Relaxed structures: LuSc5Ta2O14

Biaxial strain was applied to LuSc5Ta2O14 in the (001) plane. Positive strain is tensile. Indices refer to the conventional cell of the ordered crystal (C2). The atoms and the rest of the lattice relaxed, so that the only stress is the imposed one.

LuSc5Ta2O14 (C2), +1.2% biaxial strain in the (001) plane, relaxed in PBEsol (VASP):
{"group": "C2", "cell": {"a": 10.129, "b": 7.224, "c": 7.093, "beta": 90.54}, "sites": [["Lu", "2b", 0, 0.5265, 0.5], ["O", "4c", 0.0832, 0.0002, 0.2509], ["O", "4c", 0.124, 0.2122, 0.9701], ["O", "4c", 0.1269, 0.7898, 0.531], ["O", "4c", 0.1295, 0.191, 0.5544], ["O", "4c", 0.1295, 0.4985, 0.2407], ["O", "4c", 0.1342, 0.8188, 0.9466], ["O", "4c", 0.1465, 0.5007, 0.7591], ["Sc", "2a", 0, 0.4511, 0], ["Sc", "4c", 0.2353, 0.2308, 0.2549], ["Sc", "4c", 0.236, 0.7706, 0.2379], ["Ta", "2a", 0, 0.9946, 0], ["Ta", "2b", 0, 0.0026, 0.5]]}

LuSc5Ta2O14 (C2), +2.4% biaxial strain in the (001) plane, relaxed in PBEsol (VASP):
{"group": "C2", "cell": {"a": 10.249, "b": 7.31, "c": 7.037, "beta": 90.58}, "sites": [["Lu", "2b", 0, 0.5345, 0.5], ["O", "4c", 0.084, 0.0009, 0.2509], ["O", "4c", 0.1234, 0.2114, 0.9701], ["O", "4c", 0.1263, 0.7902, 0.5295], ["O", "4c", 0.1277, 0.4971, 0.2406], ["O", "4c", 0.1302, 0.1854, 0.5575], ["O", "4c", 0.134, 0.8222, 0.9447], ["O", "4c", 0.1483, 0.5006, 0.7578], ["Sc", "2a", 0, 0.446, 0], ["Sc", "4c", 0.2359, 0.2309, 0.2558], ["Sc", "4c", 0.2366, 0.7719, 0.2373], ["Ta", "2a", 0, 0.9946, 0], ["Ta", "2b", 0, 0.0038, 0.5]]}

LuSc5Ta2O14 (C2), +3.6% biaxial strain in the (001) plane, relaxed in PBEsol (VASP):
{"group": "C2", "cell": {"a": 10.369, "b": 7.396, "c": 6.987, "beta": 90.66}, "sites": [["Lu", "2b", 0, 0.5406, 0.5], ["O", "4c", 0.0845, 0.0023, 0.2509], ["O", "4c", 0.1227, 0.2104, 0.9694], ["O", "4c", 0.1255, 0.4935, 0.2411], ["O", "4c", 0.1258, 0.7909, 0.5281], ["O", "4c", 0.1305, 0.1808, 0.56], ["O", "4c", 0.1338, 0.8249, 0.9436], ["O", "4c", 0.1501, 0.5008, 0.7563], ["Sc", "2a", 0, 0.4408, 0], ["Sc", "4c", 0.2362, 0.2317, 0.2564], ["Sc", "4c", 0.238, 0.7744, 0.2372], ["Ta", "2a", 0, 0.9942, 0], ["Ta", "2b", 0, 0.0048, 0.5]]}

LuSc5Ta2O14 (C2), +3.6% biaxial strain in the (001) plane, other dimensions held, relaxed in PBEsol (VASP):
{"group": "C2", "cell": {"a": 10.369, "b": 7.396, "c": 7.155, "beta": 90.54}, "sites": [["Lu", "2b", 0, 0.5407, 0.5], ["O", "4c", 0.0802, 0.0021, 0.2505], ["O", "4c", 0.1227, 0.2108, 0.9683], ["O", "4c", 0.1239, 0.4916, 0.2414], ["O", "4c", 0.1259, 0.791, 0.5292], ["O", "4c", 0.1309, 0.1802, 0.56], ["O", "4c", 0.1346, 0.8254, 0.9453], ["O", "4c", 0.1514, 0.5011, 0.755], ["Sc", "2a", 0, 0.4392, 0], ["Sc", "4c", 0.2376, 0.2337, 0.2549], ["Sc", "4c", 0.2395, 0.7745, 0.2387], ["Ta", "2a", 0, 0.9939, 0], ["Ta", "2b", 0, 0.0053, 0.5]]}
